Monoclinic Mg2PbZnTe4 from first principles

This crystal was derived from Mg2HgZnTe4 (Pm; itself made from ZnTe by substitution) by replacing Hg by Pb.

Structure relaxed by HSE06 in the program VASP. Also run on that structure: GLLB-SC (GPAW). Relaxed separately: r2SCAN (VASP) and the machine-learned potential SevenNet-l3i5.

Computing times, on virtual CPUs of a shared Intel Xeon server
Method | k-points | One run
HSE06 (VASP) | 2×4×2 | not given
r2SCAN (VASP) | 4×6×4 | not given
GLLB-SC (GPAW) | 4×6×4 | 3.5 min on 2 CPUs
MN12-SX (VASP) | 2×3×2 | not given
SevenNet-l3i5 | n/a | under 1 s on 1 CPU
One run is the wall time to compute the 8-atom cell from scratch, at fixed geometry with those k-points, plus any analysis of its bands, orbitals and charges, which differs between methods. Semilocal runs correct the energies, forces and stresses of HSE06 (VASP) for a coarse k-mesh, and a single run's time leaves them out.

Spin-orbit coupling is left out of the properties listed below, though the crystal holds Pb and Te. The HSE06 k-mesh is coarse, which can put its gap about 0.05 eV off.

The crystal is monoclinic (Pm). Its primitive cell in extended XYZ format, in Å:
8
Lattice="7.6032 0 -0.5371 0 4.547 0 -3.0502 0 8.1402" pbc="T T T"
Mg 4.833 0 1.721
Mg 3.59 2.273 5.651
Zn 0.903 2.273 1.829
Te 4.916 0 4.611
Te 2.103 0 1.156
Te 1.075 2.273 4.473
Te 5.988 2.273 0.393
Pb 0.132 0 6.241

Mg has 4 Te at 2.78 to 2.95 Å; Zn has 4 Te at 2.65 to 2.67 Å.

Method | Band gap (eV) | Formation energy (eV/atom) | Volume per atom (Å³) | Harmonic-mean electron mass (m_e)
HSE06 | 1.29 | −0.681 | 34.25 | 0.418
r2SCAN | 0.97 | −0.690 | 34.10 | 0.414
SevenNet-l3i5 | n/a | −0.590 | 35.91 | n/a
GLLB-SC | 1.43 | n/a | n/a | 0.395

In HSE06 the gap is indirect.

At 0 K, SevenNet-l3i5 finds a vibration that is very soft or unstable.